Relaxed structures: Pd3Cu3Sn2

Hydrostatic pressure was applied to Pd3Cu3Sn2. The atoms and the lattice relaxed at each pressure.

Pd3Cu3Sn2 (R-3m), unstable to distortion according to a learned potential, relaxed in r2SCAN (VASP):
{"group": "R-3m", "cell": {"a": 4.372, "c": 21.853}, "sites": [["Cu", "3b", 0, 0, 0.5], ["Cu", "6c", 0, 0, 0.3784], ["Pd", "3a", 0, 0, 0], ["Pd", "6c", 0, 0, 0.1283], ["Sn", "6c", 0, 0, 0.2536]]}

Pd3Cu3Sn2 (R-3m), at 4 GPa, relaxed in r2SCAN (VASP):
{"group": "R-3m", "cell": {"a": 4.337, "c": 21.646}, "sites": [["Cu", "3b", 0, 0, 0.5], ["Cu", "6c", 0, 0, 0.3789], ["Pd", "3a", 0, 0, 0], ["Pd", "6c", 0, 0, 0.1285], ["Sn", "6c", 0, 0, 0.2541]]}

Pd3Cu3Sn2 (R-3m), at 4 GPa, relaxed in PBE (VASP):
{"group": "R-3m", "cell": {"a": 4.377, "c": 21.845}, "sites": [["Cu", "3b", 0, 0, 0.5], ["Cu", "6c", 0, 0, 0.3787], ["Pd", "3a", 0, 0, 0], ["Pd", "6c", 0, 0, 0.1284], ["Sn", "6c", 0, 0, 0.2538]]}

Pd3Cu3Sn2 (R-3m), at 8 GPa, relaxed in r2SCAN (VASP):
{"group": "R-3m", "cell": {"a": 4.306, "c": 21.476}, "sites": [["Cu", "3b", 0, 0, 0.5], ["Cu", "6c", 0, 0, 0.3792], ["Pd", "3a", 0, 0, 0], ["Pd", "6c", 0, 0, 0.1286], ["Sn", "6c", 0, 0, 0.2544]]}

Pd3Cu3Sn2 (R-3m), at 8 GPa, relaxed in PBE (VASP):
{"group": "R-3m", "cell": {"a": 4.343, "c": 21.651}, "sites": [["Cu", "3b", 0, 0, 0.5], ["Cu", "6c", 0, 0, 0.379], ["Pd", "3a", 0, 0, 0], ["Pd", "6c", 0, 0, 0.1285], ["Sn", "6c", 0, 0, 0.2542]]}

Pd3Cu3Sn2 (R-3m), at 16 GPa, relaxed in r2SCAN (VASP):
{"group": "R-3m", "cell": {"a": 4.253, "c": 21.18}, "sites": [["Cu", "3b", 0, 0, 0.5], ["Cu", "6c", 0, 0, 0.3797], ["Pd", "3a", 0, 0, 0], ["Pd", "6c", 0, 0, 0.1287], ["Sn", "6c", 0, 0, 0.255]]}

Pd3Cu3Sn2 (R-3m), at 16 GPa, relaxed in PBE (VASP):
{"group": "R-3m", "cell": {"a": 4.285, "c": 21.327}, "sites": [["Cu", "3b", 0, 0, 0.5], ["Cu", "6c", 0, 0, 0.3795], ["Pd", "3a", 0, 0, 0], ["Pd", "6c", 0, 0, 0.1286], ["Sn", "6c", 0, 0, 0.2548]]}
